Relaxed structures: SrIrRhO6

In SrIrRhO6, every O atom was replaced by S or Se. Each began in the structure of SrIrRhO6, and the atoms and the lattice relaxed within its symmetry.

SrIrRhO6 (P312), spin-polarized, relaxed in AM05 (VASP):
{"group": "P312", "cell": {"a": 5.246, "c": 5.204}, "sites": [["Ir", "1f", "2/3", "1/3", 0.5], ["O", "6l", 0.3838, 0.0026, 0.7024], ["Rh", "1d", "1/3", "2/3", 0.5], ["Sr", "1a", 0, 0, 0]]}

SrIrRhO6 (P312), spin-polarized, relaxed in LDA (SIESTA) (doubtful):
{"group": "P312", "cell": {"a": 5.221, "c": 4.987}, "sites": [["Ir", "1f", "2/3", "1/3", 0.5], ["O", "6l", 0.3879, 0.0042, 0.7111], ["Rh", "1d", "1/3", "2/3", 0.5], ["Sr", "1a", 0, 0, 0]]}

SrIrRhS6 (P312), unstable to distortion according to a learned potential, relaxed in AM05 (VASP):
{"group": "P312", "cell": {"a": 6.488, "c": 4.969}, "sites": [["Ir", "1f", "2/3", "1/3", 0.5], ["Rh", "1d", "1/3", "2/3", 0.5], ["S", "6l", 0.4032, 0.0005, 0.7575], ["Sr", "1a", 0, 0, 0]]}

SrIrRhS6 (P312), unstable to distortion according to a learned potential, relaxed in HSE06 (our DFT code):
{"group": "P312", "cell": {"a": 6.639, "c": 4.644}, "sites": [["Ir", "1f", "2/3", "1/3", 0.5], ["Rh", "1d", "1/3", "2/3", 0.5], ["S", "6l", 0.4123, 0.0027, 0.7837], ["Sr", "1a", 0, 0, 0]]}

SrIrRhS6 (P312), unstable to distortion according to a learned potential, relaxed in HISS (our DFT code) (doubtful: it relaxed to a cell whose proportions differ from the given one's by over 8%):
{"group": "P312", "cell": {"a": 6.667, "c": 4.572}, "sites": [["Ir", "1f", "2/3", "1/3", 0.5], ["Rh", "1d", "1/3", "2/3", 0.5], ["S", "6l", 0.416, 0.0045, 0.7918], ["Sr", "1a", 0, 0, 0]]}

SrIrRhS6 (P312), unstable to distortion according to a learned potential, relaxed in LDA (SIESTA):
{"group": "P312", "cell": {"a": 6.516, "c": 4.75}, "sites": [["Ir", "1f", "2/3", "1/3", 0.5], ["Rh", "1d", "1/3", "2/3", 0.5], ["S", "6l", 0.4027, 0.0013, 0.7702], ["Sr", "1a", 0, 0, 0]]}

SrIrRhSe6 (P312), unstable to distortion according to a learned potential, relaxed in AM05 (VASP):
{"group": "P312", "cell": {"a": 6.872, "c": 5.095}, "sites": [["Ir", "1f", "2/3", "1/3", 0.5], ["Rh", "1d", "1/3", "2/3", 0.5], ["Se", "6l", 0.4012, 0.0005, 0.7633], ["Sr", "1a", 0, 0, 0]]}

SrIrRhSe6 (P312), unstable to distortion according to a learned potential, relaxed in r2SCAN (our DFT code):
{"group": "P312", "cell": {"a": 6.876, "c": 5.225}, "sites": [["Ir", "1f", "2/3", "1/3", 0.5], ["Rh", "1d", "1/3", "2/3", 0.5], ["Se", "6l", 0.3981, 0.0012, 0.7591], ["Sr", "1a", 0, 0, 0]]}

SrIrRhSe6 (P312), unstable to distortion according to a learned potential, relaxed in HSE06 (our DFT code):
{"group": "P312", "cell": {"a": 6.917, "c": 5.046}, "sites": [["Ir", "1f", "2/3", "1/3", 0.5], ["Rh", "1d", "1/3", "2/3", 0.5], ["Se", "6l", 0.4025, 0.0012, 0.7677], ["Sr", "1a", 0, 0, 0]]}

SrIrRhSe6 (P312), unstable to distortion according to a learned potential, relaxed in HISS (our DFT code):
{"group": "P312", "cell": {"a": 6.917, "c": 4.999}, "sites": [["Ir", "1f", "2/3", "1/3", 0.5], ["Rh", "1d", "1/3", "2/3", 0.5], ["Se", "6l", 0.4034, 0.0016, 0.7707], ["Sr", "1a", 0, 0, 0]]}

SrIrRhSe6 (P312), unstable to distortion according to a learned potential, relaxed in LDA (SIESTA):
{"group": "P312", "cell": {"a": 6.847, "c": 5.137}, "sites": [["Ir", "1f", "2/3", "1/3", 0.5], ["Rh", "1d", "1/3", "2/3", 0.5], ["Se", "6l", 0.3951, 0.0001, 0.7635], ["Sr", "1a", 0, 0, 0]]}
